Relaxed structures: Ti3CN2

Shear strain was applied to Ti3CN2 between [0001] and [11-20]. The strain is the decrease of the right angle between them, in hundredths of a radian. Indices refer to the conventional cell of the ordered crystal (P-3m1). On the cubic axes of the simpler crystal in which C and N aren't told apart, [0001] is of the type <111> and [11-20] is of the type <110>. Only the atoms relaxed in the strained cells.

Ti3CN2 (P-3m1), +1.5% shear strain between [0001] and [11-20], relaxed in PBE (VASP):
{"group": "P-1", "cell": {"a": 3.026, "b": 3.026, "c": 7.409, "alpha": 90.43, "beta": 90.43, "gamma": 120.0}, "sites": [["C", "1b", 0, 0, 0.5], ["N", "2i", 0.3331, 0.6665, 0.1629], ["Ti", "1a", 0, 0, 0], ["Ti", "2i", 0.3351, 0.6684, 0.6652]]}

Ti3CN2 (P-3m1), +3% shear strain between [0001] and [11-20], relaxed in PBE (VASP):
{"group": "P-1", "cell": {"a": 3.026, "b": 3.026, "c": 7.409, "alpha": 90.86, "beta": 90.86, "gamma": 119.99}, "sites": [["C", "1b", 0, 0, 0.5], ["N", "2i", 0.3329, 0.6662, 0.1629], ["Ti", "1a", 0, 0, 0], ["Ti", "2i", 0.3368, 0.6701, 0.6651]]}

Ti3CN2 (P-3m1), +4.5% shear strain between [0001] and [11-20], relaxed in PBE (VASP):
{"group": "P-1", "cell": {"a": 3.026, "b": 3.026, "c": 7.41, "alpha": 91.29, "beta": 91.29, "gamma": 119.99}, "sites": [["C", "1b", 0, 0, 0.5], ["N", "2i", 0.3327, 0.666, 0.1629], ["Ti", "1a", 0, 0, 0], ["Ti", "2i", 0.3386, 0.6718, 0.665]]}
